Relaxed structures: Te

Films of Te were cut with (001), (110), (111) or (311) faces. Each has the bulk's composition, and bare surfaces. The in-plane lattice was held at the bulk's, and all atoms relaxed.

Te (Pm-3m), relaxed in r2SCAN+D3(BJ)+SOC (our DFT code):
{"group": "Pm-3m", "cell": {"a": 3.176}, "sites": [["Te", "1a", 0, 0, 0]]}

The (001) surface of Te (Pm-3m), 9.5 Å film, relaxed in r2SCAN (our DFT code):
3
Lattice="3.1906 0 0 0 3.1906 0 0 0 19.3043" pbc="T T F"
Te 0 0 6.63
Te 0 0 9.652
Te 0 0 12.675

The (001) surface of Te (Pm-3m), 9.5 Å film, relaxed in PBEsol (GPAW):
3
Lattice="3.144 0 0 0 3.144 0 0 0 19.3043" pbc="T T F"
Te 0 0 6.578
Te 0 0 9.652
Te 0 0 12.726

The (001) surface of Te (Pm-3m), 9.5 Å film, relaxed in r2SCAN+D3(BJ)+SOC (our DFT code):
3
Lattice="3.1763 0 0 0 3.1763 0 0 0 19.3043" pbc="T T F"
Te 0 0 6.62
Te 0 0 9.652
Te 0 0 12.684

The (111) surface of Te (Pm-3m), 10.9 Å film, relaxed in r2SCAN (our DFT code):
6
Lattice="4.5122 0 0 -2.2561 3.9076 0 0 0 22.0995" pbc="T T F"
Te 2.256 1.303 6.303
Te 0 2.605 7.982
Te 0 0 9.668
Te 2.256 1.303 12.431
Te 0 2.605 14.117
Te 0 0 15.796

The (111) surface of Te (Pm-3m), 10.9 Å film, relaxed in r2SCAN+D3(BJ)+SOC (our DFT code):
6
Lattice="4.492 0 0 -2.246 3.8902 0 0 0 22.0995" pbc="T T F"
Te 2.246 1.297 6.385
Te 0 2.593 8.089
Te 0 0 9.791
Te 2.246 1.297 12.308
Te 0 2.593 14.01
Te 0 0 15.714

The (311) surface of Te (Pm-3m), 10.5 Å film, relaxed in r2SCAN (our DFT code):
11
Lattice="4.5122 0 0 -2.2561 7.4826 0 0 0 22.5041" pbc="T T F"
Te 0 5.179 6.694
Te 2.256 3.199 7.284
Te 0 1.443 8.321
Te 0 6.539 9.256
Te 2.256 4.796 10.409
Te 0 2.721 11.252
Te 2.256 0.646 12.095
Te 2.256 6.386 13.248
Te 0 3.999 14.183
Te 2.256 2.243 15.22
Te 0 0.263 15.81

The (311) surface of Te (Pm-3m), 10.5 Å film, relaxed in PBEsol (GPAW):
11
Lattice="4.4463 0 0 -2.2232 7.3734 0 0 0 22.5041" pbc="T T F"
Te 0 5.089 6.779
Te 2.223 3.176 7.381
Te 0 1.377 8.386
Te 0 6.537 9.341
Te 2.223 4.725 10.415
Te 0 2.681 11.252
Te 2.223 0.637 12.09
Te 2.223 6.199 13.163
Te 0 3.986 14.118
Te 2.223 2.187 15.123
Te 0 0.274 15.725

The (311) surface of Te (Pm-3m), 10.5 Å film, relaxed in r2SCAN+D3(BJ)+SOC (our DFT code):
11
Lattice="4.492 0 0 -2.246 7.4491 0 0 0 22.5041" pbc="T T F"
Te 0 5.185 6.697
Te 2.246 3.202 7.29
Te 0 1.43 8.337
Te 0 6.541 9.265
Te 2.246 4.775 10.408
Te 0 2.709 11.252
Te 2.246 0.643 12.096
Te 2.246 6.326 13.239
Te 0 3.988 14.167
Te 2.246 2.215 15.214
Te 0 0.233 15.807
